H5NBr2 (Imm2)

H5NBr2 was derived from H5NCl2 (Cm) by replacing Cl by Br.

HSE06+D3: hybrid DFT (VASP), gave the structure
r2SCAN+D3(BJ): meta-GGA DFT (our DFT code), relaxed for itself
RPA@r2SCAN: random-phase approximation (VASP), at the HSE06+D3 geometry

Computing times, on virtual CPUs of a shared AMD EPYC server
Method | k-points | One run
HSE06+D3 (VASP) | 4×4×4 | not given
r2SCAN+D3(BJ) (our DFT code) | 6×6×6 | 34 s on 1 CPU
GLLB-SC (GPAW) | 6×6×6 | not given
DD-PBE0 (our DFT code) | 4×4×4 | 41 s on 1 CPU
RPA@r2SCAN (VASP) | n/a | not given
HSE06+BSE (VASP) | 8×8×8 | not given
One run is the wall time to compute the 8-atom cell from scratch, at fixed geometry with those k-points, plus any analysis of its bands, orbitals and charges, which differs between methods. One run of DD-PBE0 (our DFT code) leaves out the run for its permittivity. Semilocal runs correct the energies, forces and stresses of HSE06+D3 (VASP) for a coarse k-mesh, and a single run's time leaves them out. The time of a method with +BSE in its name includes its semilocal bands and screening, but not the run whose gap it borrows. The RPA's time for a cell covers about twenty starts of its program, on the primitive cell and several k-meshes, which count as one run.

The formation energy's elemental references include the Br2 molecule. The RPA's numerical error is about 5 meV per atom in a crystal with a clear gap and 15 in one without, or at times three times that, so it doesn't resolve smaller differences. HSE06+D3 (VASP): In tests on layered crystals, this functional mostly had a layer's own lattice within 1%, but put the layers 2 to 3% too far apart. The HSE06+D3 k-mesh is coarse, which can put its gap about 0.05 eV off.

The crystal is orthorhombic (Imm2). Its primitive cell in extended XYZ format, in Å:
8
Lattice="4.7366 -2.9184 0.138 4.7366 2.9184 0.138 -4.1008 0 4.5578" pbc="T T T"
H 7.201 0 2.363
H -3.093 0 4.346
H -0.112 0 1.033
H 0.198 -2.077 4.309
H 0.198 2.077 4.309
N 0.004 0 0.011
Br 6.093 0 1.365
Br -0.746 0 3.46

At 0 K, HSE06+D3 finds no imaginary vibration at the zone centre.

Method | Band gap (eV) | Formation energy (eV/atom) | Volume per atom (Å³) | Harmonic-mean electron mass (m_e)
HSE06+D3 | 5.68 | n/a | 16.16 | n/a
r2SCAN+D3(BJ) | 5.12 | −0.581 | 15.76 | 0.380
RPA@r2SCAN | n/a | −0.472 | n/a | n/a

In HSE06+D3 the gap is nearly direct; the conduction edge is mainly Br s and N s. GLLB-SC in the program GPAW disagrees on the band gap, giving 7.91 eV. Local-orbital PBEsol+D3(BJ) in the program SIESTA disagrees on the formation energy, giving −0.771 eV/atom. Excitons were added by the Bethe-Salpeter equation (HSE06+BSE, in VASP), on PBEsol bands moved rigidly to the gap of HSE06+D3. In tests, such excitons' binding energies lay up to 35% above those of published calculations. The ions are held still. In a polar crystal their screening weakens the real binding, at times severalfold if it is well under 1 eV. The equation's k-mesh and limited bands can put its refractive index 5% off, or 10% near the absorption edge. HSE06's gap is often 1 to 3 eV too narrow in a wide-gap crystal, and about 1 eV in a thin film, which puts the excitons too low by as much, and an index up to 15% too high. In HSE06+BSE, the lowest direct exciton's binding energy is 0.95 eV, the lowest bright exciton's energy is 4.79 eV and the mean refractive index at 589 nm is 1.83. The binding energy counts from the smallest direct gap, and that exciton is bright. The cohesive energies that follow leave out zero-point motion and spin-orbit coupling. Auxiliary-field quantum Monte Carlo (AFQMC, in our DFT code with VASP) gives a cohesive energy of 2.93 ± 0.05 eV/atom at the HSE06+D3 geometry, while PBEsol gives 3.05, r2SCAN gives 2.88, Hartree-Fock gives 1.94 and the RPA on Hartree-Fock's orbitals gives 2.68.